Computed properties of ZrTiMo2N4 (Pmmm)

ZrTiMo2N4 was modelled from ZrTiV2N4 (Pmmm; itself made from ZrN by substitution) by replacing V by Mo.

How was it computed?
Our DFT code relaxed the cell in r2SCAN, with our DFT code's soft PAW datasets, plane waves to 500 eV, Gaussian smearing of 0.1 eV. That geometry also served for the hybrid HSE06 (our DFT code). A copy was also relaxed with PBEsol (our DFT code) and the machine-learned potential SevenNet-l3i5.

Computing times, on virtual CPUs of a shared AMD EPYC server
Method | k-points | One run
r2SCAN (our DFT code) | 13×9×6 | 53 s on 1 CPU
r2SCAN (VASP) | 13×9×6 | not given
PBEsol (our DFT code) | 13×9×6 | 38 s on 1 CPU
MVS (VASP) | 13×9×6 | not given
r2SCAN (our DFT code, second run) | 13×9×6 | 36 s on 1 CPU
HSEsol (our DFT code) | 7×5×4 | 39 s on 2 CPUs
HSE06 (our DFT code) | 11×7×5 | 75 s on 4 CPUs
SevenNet-l3i5 | n/a | under 1 s on 1 CPU
One run is the wall time to compute the 8-atom cell from scratch, at fixed geometry with those k-points, plus any analysis of its bands, orbitals and charges, which differs between methods.

A machine-learned potential finds that this structure, once disturbed, distorts and gains at least 73 meV per atom. HSE06 tends to make a metal's bands too wide and its moments too large, so a GGA is often nearer to measurement. The density of states is a broadened average over interpolated bands, and can be 20% or more from the value at the Fermi level itself.

Where are the atoms?
The crystal is orthorhombic (Pmmm). Its primitive cell in fractional coordinates:
a, b, c = 3.067, 4.404, 6.166 Å; α, β, γ = 90°, 90°, 90°
N 0 0 0.734
N 0.5 0.5 0.5
N 0 0 0.266
N 0.5 0.5 0
Ti 0.5 0 0.5
Mo 0 0.5 0.7452
Mo 0 0.5 0.2548
Zr 0.5 0 0

What is known of its stability?
At 0 K, PBEsol finds it unstable, with imaginary vibration at the zone centre (down to 196i cm⁻¹).

What does the calculation predict?
Property | r2SCAN | HSE06 | PBEsol | SevenNet-l3i5
Formation energy (eV/atom) | −1.037 | n/a | −1.079 | −0.947
Volume per atom (Å³) | 10.41 | n/a | 10.18 | 10.64
Bulk modulus (GPa) | n/a | n/a | 317 | n/a
Density of states at E_F (states/eV per atom) | 0.58 | 0.49 | 0.57 | n/a
Highest phonon at Γ (cm⁻¹) | n/a | n/a | 578 | 513

It has no band gap in r2SCAN, and the states at the Fermi level are mainly Mo d. It has none in HSE06 either.